Relaxed structures: CuAlO2

In CuAlO2, a fraction x of the Al atoms was replaced by In. Every composition used one cell of 12 atoms with 3 of these sites, and the atoms and the lattice relaxed.

Cu3AlIn2O6 (C2/m), relaxed in PBEsol (VASP):
{"group": "C2/m", "cell": {"a": 5.466, "b": 9.486, "c": 6.005, "beta": 107.95}, "sites": [["Al", "2c", 0, 0, 0.5], ["Cu", "2b", 0, 0.5, 0], ["Cu", "4g", 0, 0.1469, 0], ["In", "4h", 0, 0.3333, 0.5], ["O", "4i", 0.1384, 0.5, 0.3195], ["O", "8j", 0.0888, 0.1496, 0.3205]]}
